Relaxed structures: TaVSe5

Hydrostatic pressure was applied to TaVSe5. The atoms and the lattice relaxed at each pressure.

TaVSe5 (Pm), unstable to distortion according to a learned potential, relaxed in PBE+D3(BJ) (VASP):
{"group": "Pm", "cell": {"a": 6.317, "b": 3.76, "c": 7.579, "beta": 98.62}, "sites": [["Se", "1a", 0.2584, 0, 0.098], ["Se", "1a", 0.5173, 0, 0.4966], ["Se", "1a", 0.7433, 0, 0.9166], ["Se", "1b", 0.123, 0.5, 0.6916], ["Se", "1b", 0.8597, 0.5, 0.2779], ["Ta", "1a", 0.3667, 0, 0.7968], ["V", "1a", 0.6316, 0, 0.2224]]}

TaVSe5 (Pm), at 1.5 GPa, relaxed in PBE+D3(BJ) (VASP):
{"group": "Pm", "cell": {"a": 6.211, "b": 3.641, "c": 7.488, "beta": 99.63}, "sites": [["Se", "1a", 0.2531, 0, 0.1005], ["Se", "1a", 0.5235, 0, 0.4993], ["Se", "1a", 0.7439, 0, 0.9159], ["Se", "1b", 0.1025, 0.5, 0.6802], ["Se", "1b", 0.8821, 0.5, 0.2798], ["Ta", "1a", 0.3581, 0, 0.799], ["V", "1a", 0.6368, 0, 0.2253]]}

TaVSe5 (Pm), at 3 GPa, relaxed in PBE+D3(BJ) (VASP):
{"group": "Pm", "cell": {"a": 6.115, "b": 3.511, "c": 7.489, "beta": 100.54}, "sites": [["Se", "1a", 0.255, 0, 0.0913], ["Se", "1a", 0.5102, 0, 0.4967], ["Se", "1a", 0.7576, 0, 0.9266], ["Se", "1b", 0.0808, 0.5, 0.6863], ["Se", "1b", 0.8941, 0.5, 0.2975], ["Ta", "1a", 0.3642, 0, 0.785], ["V", "1a", 0.6381, 0, 0.2167]]}

TaVSe5 (Pm), at 6 GPa, relaxed in PBE+D3(BJ) (VASP):
{"group": "Pm", "cell": {"a": 6.11, "b": 3.258, "c": 7.324, "beta": 103.13}, "sites": [["Se", "1a", 0.2522, 0, 0.0872], ["Se", "1a", 0.5098, 0, 0.4949], ["Se", "1a", 0.7651, 0, 0.9328], ["Se", "1b", 0.0395, 0.5, 0.678], ["Se", "1b", 0.9305, 0.5, 0.3156], ["Ta", "1a", 0.3639, 0, 0.7785], ["V", "1a", 0.6389, 0, 0.2129]]}
